Relaxed structures: MgTe2

In MgTe2, one Mg atom in 16 was replaced by Li or Be. All runs used one cell of 48 atoms, in which the atoms and the lattice relaxed.

Li substituting for Mg in MgTe2 (Pnnm), 1 in 16, relaxed in r2SCAN:
{"group": "C2/m", "cell": {"a": 18.413, "b": 17.555, "c": 11.629, "beta": 129.12}, "sites": [["Li", "2a", 0, 0, 0], ["Mg", "2b", 0, 0.5, 0], ["Mg", "2c", 0, 0, 0.5], ["Mg", "2d", 0, 0.5, 0.5], ["Mg", "4g", 0, 0.2474, 0], ["Mg", "4h", 0, 0.2497, 0.5], ["Mg", "8j", 0.249, 0.1251, 0.4977], ["Mg", "8j", 0.2491, 0.1234, 0.0013], ["Te", "4i", 0.1902, 0.5, 0.5969], ["Te", "4i", 0.1903, 0, 0.0971], ["Te", "4i", 0.1914, 0.5, 0.0977], ["Te", "4i", 0.1915, 0, 0.5961], ["Te", "8j", 0.058, 0.1254, 0.7139], ["Te", "8j", 0.0583, 0.3747, 0.7143], ["Te", "8j", 0.059, 0.3743, 0.214], ["Te", "8j", 0.0591, 0.1237, 0.2147], ["Te", "8j", 0.1914, 0.2496, 0.5972], ["Te", "8j", 0.1917, 0.2506, 0.0965]]}

Li substituting for Mg in MgTe2 (Pnnm), 1 in 16, relaxed in PBEsol:
{"group": "C2/m", "cell": {"a": 18.212, "b": 17.358, "c": 11.482, "beta": 129.04}, "sites": [["Li", "2a", 0, 0, 0], ["Mg", "2b", 0, 0.5, 0], ["Mg", "2c", 0, 0, 0.5], ["Mg", "2d", 0, 0.5, 0.5], ["Mg", "4g", 0, 0.2466, 0], ["Mg", "4h", 0, 0.25, 0.5], ["Mg", "8j", 0.2484, 0.1232, 0.0011], ["Mg", "8j", 0.2489, 0.125, 0.4974], ["Te", "4i", 0.1876, 0, 0.0957], ["Te", "4i", 0.1893, 0.5, 0.5948], ["Te", "4i", 0.1908, 0.5, 0.0954], ["Te", "4i", 0.1909, 0, 0.5948], ["Te", "8j", 0.0582, 0.1254, 0.7137], ["Te", "8j", 0.0592, 0.3749, 0.7144], ["Te", "8j", 0.0595, 0.1214, 0.2124], ["Te", "8j", 0.0597, 0.3738, 0.2134], ["Te", "8j", 0.1907, 0.2496, 0.5955], ["Te", "8j", 0.1911, 0.2511, 0.0946]]}

Be substituting for Mg in MgTe2 (Pnnm), 1 in 16, relaxed in r2SCAN:
{"group": "C2/m", "cell": {"a": 18.273, "b": 17.671, "c": 11.567, "beta": 129.27}, "sites": [["Be", "2a", 0, 0, 0], ["Mg", "2b", 0, 0.5, 0], ["Mg", "2c", 0, 0, 0.5], ["Mg", "2d", 0, 0.5, 0.5], ["Mg", "4g", 0, 0.2464, 0], ["Mg", "4h", 0, 0.2508, 0.5], ["Mg", "8j", 0.2471, 0.1241, 0.9993], ["Mg", "8j", 0.2483, 0.1239, 0.4972], ["Te", "4i", 0.1801, 0, 0.0925], ["Te", "4i", 0.1917, 0.5, 0.0931], ["Te", "4i", 0.1921, 0, 0.5984], ["Te", "4i", 0.1929, 0.5, 0.5983], ["Te", "8j", 0.0554, 0.1159, 0.2023], ["Te", "8j", 0.0566, 0.1246, 0.7133], ["Te", "8j", 0.0584, 0.3732, 0.2132], ["Te", "8j", 0.0594, 0.3758, 0.7137], ["Te", "8j", 0.1916, 0.2503, 0.5953], ["Te", "8j", 0.192, 0.2514, 0.0963]]}

Be substituting for Mg in MgTe2 (Pnnm), 1 in 16, relaxed in PBEsol:
{"group": "C2/m", "cell": {"a": 18.066, "b": 17.502, "c": 11.423, "beta": 129.2}, "sites": [["Be", "2a", 0, 0, 0], ["Mg", "2b", 0, 0.5, 0], ["Mg", "2c", 0, 0, 0.5], ["Mg", "2d", 0, 0.5, 0.5], ["Mg", "4g", 0, 0.2457, 0], ["Mg", "4h", 0, 0.251, 0.5], ["Mg", "8j", 0.2464, 0.1238, 0.4932], ["Mg", "8j", 0.2477, 0.1239, 0.9986], ["Te", "4i", 0.1778, 0, 0.2647], ["Te", "4i", 0.1909, 0.5, 0.2917], ["Te", "4i", 0.1917, 0, 0.7859], ["Te", "4i", 0.1919, 0.5, 0.7877], ["Te", "8j", 0.0557, 0.1143, 0.911], ["Te", "8j", 0.0567, 0.1247, 0.4009], ["Te", "8j", 0.0592, 0.3726, 0.9057], ["Te", "8j", 0.06, 0.3759, 0.4067], ["Te", "8j", 0.1911, 0.2506, 0.7885], ["Te", "8j", 0.1914, 0.2521, 0.2886]]}

Be substituting for Mg in MgTe2 (Pnnm), 1 in 16, relaxed in r2SCAN+D3(BJ)-ATM:
{"group": "C2/m", "cell": {"a": 18.176, "b": 17.524, "c": 11.509, "beta": 129.28}, "sites": [["Be", "2a", 0, 0, 0], ["Mg", "2b", 0, 0.5, 0], ["Mg", "2c", 0, 0, 0.5], ["Mg", "2d", 0, 0.5, 0.5], ["Mg", "4g", 0, 0.2465, 0], ["Mg", "4h", 0, 0.2508, 0.5], ["Mg", "8j", 0.2471, 0.1241, 0.4947], ["Mg", "8j", 0.2482, 0.124, 0.9994], ["Te", "4i", 0.1798, 0, 0.2677], ["Te", "4i", 0.1913, 0.5, 0.29], ["Te", "4i", 0.1917, 0, 0.7856], ["Te", "4i", 0.1925, 0.5, 0.7871], ["Te", "8j", 0.0558, 0.1158, 0.9091], ["Te", "8j", 0.0568, 0.1247, 0.4002], ["Te", "8j", 0.0588, 0.3732, 0.9041], ["Te", "8j", 0.0597, 0.3758, 0.4055], ["Te", "8j", 0.1913, 0.2503, 0.7876], ["Te", "8j", 0.1917, 0.2515, 0.2875]]}
